C6H9I2NO6 (Cc)

C6H9I2NO6 was built from C6H9Cl2NO6 (Cc) by replacing Cl by I.

HSE06+D3: hybrid DFT (VASP), gave the structure
r2SCAN+D3(BJ): meta-GGA DFT (our DFT code), relaxed for itself

Computing times, on virtual CPUs of a shared AMD EPYC server
Method | k-points | One run
HSE06+D3 (VASP) | 2×2×3 | not given
r2SCAN+D3(BJ) (our DFT code) | 3×3×4 | 2.3 min on 2 CPUs
r2SCAN+D3(BJ)-ATM (our DFT code) | 3×3×4 | 71 s on 2 CPUs
DD-RSH-CAM (our DFT code) | 2×2×2 | 1.9 min on 2 CPUs
One run is the wall time to compute the 48-atom cell from scratch, at fixed geometry with those k-points, plus any analysis of its bands, orbitals and charges, which differs between methods. One run of DD-RSH-CAM (our DFT code) leaves out the run for its permittivity. Semilocal runs correct the energies, forces and stresses of HSE06+D3 (VASP) for a coarse k-mesh, and a single run's time leaves them out.

A machine-learned potential finds that this structure, once disturbed, distorts and gains at least 5 meV per atom. Spin-orbit coupling is left out of the properties listed below, though the crystal holds I. The formation energy's elemental references include diamond-cubic C and the I2 molecule. HSE06+D3 (VASP): In tests on layered crystals, this functional mostly had a layer's own lattice within 1%, but put the layers 2 to 3% too far apart. The HSE06+D3 k-mesh is coarse, which can put its gap about 0.05 eV off.

The crystal is monoclinic, Cc (No. 9), with a = 9.602 Å, b = 17.535 Å, c = 6.902 Å, β = 99.7°. Its sites are H 4a (0.464, 0.1592, 0.914), 4a (0.165, 0.6516, 0.154), 4a (0.070, 0.7215, 0.189), 4a (0.407, 0.0460, 0.404), 4a (0.396, 0.2202, 0.739), 4a (0.126, 0.4707, 0.051), 4a (0.440, 0.1328, 0.673), 4a (0.299, 0.1441, 0.785), 4a (0.013, 0.6084, 0.353); C 4a (0.412, 0.5742, 0.190), 4a (0.134, 0.0002, 0.768), 4a (0.046, 0.0735, 0.736), 4a (0.328, 0.5008, 0.154), 4a (0.060, 0.0686, 0.243), 4a (0.395, 0.4321, 0.181); N 4a (0.400, 0.1640, 0.778); O 4a (0.109, 0.1348, 0.759), 4a (0.345, 0.6353, 0.171), 4a (0.194, 0.5139, 0.100), 4a (0.264, 0.0090, 0.814), 4a (0.067, 0.6680, 0.155), 4a (0.492, 0.0757, 0.459); I 4a (0.169, 0.1698, 0.288), 4a (0.289, 0.3294, 0.144).

Property | Method and value
Band gap (eV) | HSE06+D3 gives 2.23, r2SCAN+D3(BJ) gives 1.41
Formation energy (eV/atom) | r2SCAN+D3(BJ) gives −0.613
Volume per atom (Å³) | HSE06+D3 gives 11.93, r2SCAN+D3(BJ) gives 11.45
Harmonic-mean hole mass (m_e) | r2SCAN+D3(BJ) gives 1.79

In HSE06+D3 the gap is nearly direct; the valence edge is mainly C p, I p and O p. The hybrid DD-RSH-CAM in our DFT code disagrees on the band gap, giving 3.40 eV. Local-orbital LDA in the program CP2K disagrees on the formation energy, giving −0.779 eV/atom.